Computed properties of MgHf3Pt2 (Pmc21)

The starting structure is a calculated one from the Alexandria database (agm005604232).

How was it computed?
r2SCAN: meta-GGA DFT (VASP), gave the structure
PBEsol: plane-wave DFT (VASP), relaxed for itself
MACE-MPA-0: machine-learned potential, relaxed for itself
OFR2: meta-GGA DFT (VASP), at the r2SCAN geometry

Computing times, on virtual CPUs of a shared Intel Xeon server
Method | k-points | One run
r2SCAN (VASP) | 7×4×5 | not given
r2SCAN (GPAW) | 7×4×5 | 20 min on 8 CPUs
PBEsol (VASP) | 7×4×5 | not given
OFR2 (VASP) | 7×4×5 | not given
MS1 (VASP) | 7×4×5 | not given
MACE-MPA-0 | n/a | under 1 s on 1 CPU
One run is the wall time to compute the 12-atom cell from scratch, at fixed geometry with those k-points, plus any analysis of its bands, orbitals and charges, which differs between methods.

OFR2 is an orbital-free form of r2SCAN, made for metals, which takes the density's Laplacian in place of the kinetic energy density. The density of states is a broadened average over interpolated bands, and can be 20% or more from the value at the Fermi level itself.

Where are the atoms?
{"space_group": "Pmc21 (No. 26)", "abc_angstrom": [4.5, 8.059, 6.567], "angles": [90, 90, 90], "sites": [["Mg", "2a", 0, 0.0695, 0.9995], ["Hf", "2a", 0, 0.6795, 0.128], ["Hf", "2b", 0.5, 0.1664, 0.3176], ["Hf", "2b", 0.5, 0.57, 0.4604], ["Pt", "2a", 0, 0.356, 0.2297], ["Pt", "2b", 0.5, 0.1587, 0.7193]]}

What does the calculation predict?
Formation energy (eV/atom): r2SCAN gives −0.847, PBEsol gives −0.755, MACE-MPA-0 gives −0.786
Volume per atom (Å³): r2SCAN gives 19.84, PBEsol gives 19.49, MACE-MPA-0 gives 19.91
Bulk modulus (GPa): MACE-MPA-0 gives 127
Density of states within 0.4 eV of E_F (states/eV per atom): r2SCAN gives 0.57, PBEsol gives 0.67, OFR2 gives 0.63

It has no band gap in r2SCAN.

What is known of its stability?
At 0 K, MACE-MPA-0 finds no imaginary vibration in a supercell of 48 atoms.